Relaxed structures: LaBi2O4I

In LaBi2O4I, one Bi atom in 8 was replaced by Mg, Sn or Pb. All runs used one cell of 32 atoms, in which the atoms and the lattice relaxed.

LaBi2O4I (P4/mmm), relaxed in HSE06:
{"group": "P4/mmm", "cell": {"a": 3.992, "c": 9.794}, "sites": [["Bi", "2h", 0.5, 0.5, 0.2598], ["I", "1b", 0, 0, 0.5], ["La", "1a", 0, 0, 0], ["O", "4i", 0, 0.5, 0.1536]]}

Mg substituting for Bi in LaBi2O4I (P4/mmm), 1 in 8, relaxed in r2SCAN:
{"group": "I4mm", "cell": {"a": 7.964, "c": 20.227}, "sites": [["Bi", "2a", 0, 0, 0.3761], ["Bi", "2a", 0, 0, 0.6215], ["Bi", "2a", 0, 0, 0.875], ["Bi", "4b", 0, 0.5, 0.1246], ["Bi", "4b", 0, 0.5, 0.3754], ["I", "8c", 0.2475, 0.2475, 0.9988], ["La", "8c", 0.2492, 0.2492, 0.2475], ["Mg", "2a", 0, 0, 0.1496], ["O", "8d", 0, 0.2464, 0.6735], ["O", "8d", 0, 0.2493, 0.3248], ["O", "8d", 0, 0.2505, 0.8241], ["O", "8d", 0, 0.252, 0.1757]]}

Mg substituting for Bi in LaBi2O4I (P4/mmm), 1 in 8, relaxed in PBEsol:
{"group": "I4mm", "cell": {"a": 7.936, "c": 19.358}, "sites": [["Bi", "2a", 0, 0, 0.3816], ["Bi", "2a", 0, 0, 0.6159], ["Bi", "2a", 0, 0, 0.8804], ["Bi", "4b", 0, 0.5, 0.1201], ["Bi", "4b", 0, 0.5, 0.3802], ["I", "8c", 0.2476, 0.2476, 0.9992], ["La", "8c", 0.2492, 0.2492, 0.2477], ["Mg", "2a", 0, 0, 0.1444], ["O", "8d", 0, 0.2469, 0.6713], ["O", "8d", 0, 0.2495, 0.3268], ["O", "8d", 0, 0.2507, 0.8261], ["O", "8d", 0, 0.2516, 0.1732]]}

Mg substituting for Bi in LaBi2O4I (P4/mmm), 1 in 8, relaxed in HSE06:
{"group": "I4mm", "cell": {"a": 7.932, "c": 20.316}, "sites": [["Bi", "2a", 0, 0, 0.3752], ["Bi", "2a", 0, 0, 0.6225], ["Bi", "2a", 0, 0, 0.8742], ["Bi", "4b", 0, 0.5, 0.1255], ["Bi", "4b", 0, 0.5, 0.3746], ["I", "8c", 0.2479, 0.2479, 0.998], ["La", "8c", 0.2493, 0.2493, 0.2477], ["Mg", "2a", 0, 0, 0.1507], ["O", "8d", 0, 0.2463, 0.6739], ["O", "8d", 0, 0.2494, 0.3244], ["O", "8d", 0, 0.2504, 0.8238], ["O", "8d", 0, 0.2529, 0.1765]]}

Sn substituting for Bi in LaBi2O4I (P4/mmm), 1 in 8, relaxed in r2SCAN:
{"group": "I4mm", "cell": {"a": 8.002, "c": 19.494}, "sites": [["Bi", "2a", 0, 0, 0.1188], ["Bi", "2a", 0, 0, 0.3814], ["Bi", "2a", 0, 0, 0.8807], ["Bi", "4b", 0, 0.5, 0.1186], ["Bi", "4b", 0, 0.5, 0.3808], ["I", "8c", 0.2498, 0.2498, 0.5005], ["La", "8c", 0.2498, 0.2498, 0.2498], ["O", "8d", 0, 0.2461, 0.6716], ["O", "8d", 0, 0.2497, 0.3272], ["O", "8d", 0, 0.2503, 0.8267], ["O", "8d", 0, 0.2505, 0.1727], ["Sn", "2a", 0, 0, 0.6267]]}

Sn substituting for Bi in LaBi2O4I (P4/mmm), 1 in 8, relaxed in PBEsol:
{"group": "I4mm", "cell": {"a": 7.957, "c": 19.1}, "sites": [["Bi", "2a", 0, 0, 0.383], ["Bi", "2a", 0, 0, 0.6165], ["Bi", "2a", 0, 0, 0.8837], ["Bi", "4b", 0, 0.5, 0.1163], ["Bi", "4b", 0, 0.5, 0.3831], ["I", "8c", 0.2495, 0.2495, 0.0006], ["La", "8c", 0.2498, 0.2498, 0.7498], ["O", "8d", 0, 0.2464, 0.1709], ["O", "8d", 0, 0.2497, 0.8278], ["O", "8d", 0, 0.2503, 0.3273], ["O", "8d", 0, 0.2504, 0.672], ["Sn", "2a", 0, 0, 0.1241]]}

Pb substituting for Bi in LaBi2O4I (P4/mmm), 1 in 8, spin-polarized, relaxed in r2SCAN:
{"group": "I4mm", "cell": {"a": 8.029, "c": 19.767}, "sites": [["Bi", "2a", 0, 0, 0.1204], ["Bi", "2a", 0, 0, 0.3786], ["Bi", "2a", 0, 0, 0.8787], ["Bi", "4b", 0, 0.5, 0.1221], ["Bi", "4b", 0, 0.5, 0.3788], ["I", "8c", 0.2498, 0.2498, 0.9986], ["La", "8c", 0.2499, 0.2499, 0.2492], ["O", "8d", 0, 0.2462, 0.1729], ["O", "8d", 0, 0.2495, 0.8268], ["O", "8d", 0, 0.2498, 0.3265], ["O", "8d", 0, 0.2601, 0.6765], ["Pb", "2a", 0, 0, 0.6182]]}

Pb substituting for Bi in LaBi2O4I (P4/mmm), 1 in 8, spin-polarized, relaxed in PBEsol:
{"group": "I4mm", "cell": {"a": 7.987, "c": 19.149}, "sites": [["Bi", "2a", 0, 0, 0.3824], ["Bi", "2a", 0, 0, 0.6168], ["Bi", "2a", 0, 0, 0.8824], ["Bi", "4b", 0, 0.5, 0.1182], ["Bi", "4b", 0, 0.5, 0.3827], ["I", "8c", 0.2499, 0.2499, 0.4989], ["La", "8c", 0.25, 0.25, 0.7493], ["O", "8d", 0, 0.2467, 0.6715], ["O", "8d", 0, 0.2493, 0.3281], ["O", "8d", 0, 0.2498, 0.8279], ["O", "8d", 0, 0.2584, 0.1747], ["Pb", "2a", 0, 0, 0.1151]]}
